Crystal record: Au3Y3SeS5 (R3)

This crystal was built from AuInS2 (P3m1; itself made from CdTe by substitution) by replacing In by Y, then replacing 16.7% of the S by Se in an ordered pattern.

Method
The geometry is from PBE (420 eV cutoff) under symmetry constraints. Single-point runs followed with the hybrid HSE06. Values from the machine-learned potential PET-OMat-S follow a separate relaxation.

Computing times, on virtual CPUs of a shared Intel Xeon (Granite Rapids) server
Method | k-points | One run
PBE | 4×4×4 | 89 s on 1 CPU
HSE06 | 2×2×2 | 2.4 min on 1 CPU
PET-OMat-S | n/a | under 1 s on 1 CPU
One run is the wall time to compute the 12-atom cell from scratch, at fixed geometry with those k-points, plus any analysis of its bands, orbitals and charges, which differs between methods.

The formation energy's elemental references include the S8 molecule.

Structure
data_Au3Y3SeS5
_symmetry_space_group_name_H-M 'R3'
_symmetry_Int_Tables_number 146
_cell_length_a 7.734
_cell_length_b 7.734
_cell_length_c 17.493
_cell_angle_alpha 90
_cell_angle_beta 90
_cell_angle_gamma 120
loop_
_atom_site_label
_atom_site_fract_x
_atom_site_fract_y
_atom_site_fract_z
Se1 0 0 0.8265
S1 0 0 0.1586
S2 0 0 0.4906
S3 0.3335 0.0016 0.303
Y1 0 0 0.6688
Y2 0 0 0.0091
Y3 0 0 0.3403
Au1 0.0048 0.3328 0.1156

Properties
Method | Band gap (eV) | Formation energy (eV/atom) | Volume per atom (Å³) | Bulk modulus (GPa)
PBE | 0.00 | −1.086 | 25.17 | n/a
HSE06 | 0.84 | n/a | n/a | n/a
PET-OMat-S | n/a | −1.087 | 25.15 | 46

It has no band gap in PBE.

Stability
At 0 K, PBE finds it unstable, with imaginary vibration at the zone centre (down to 64i cm⁻¹).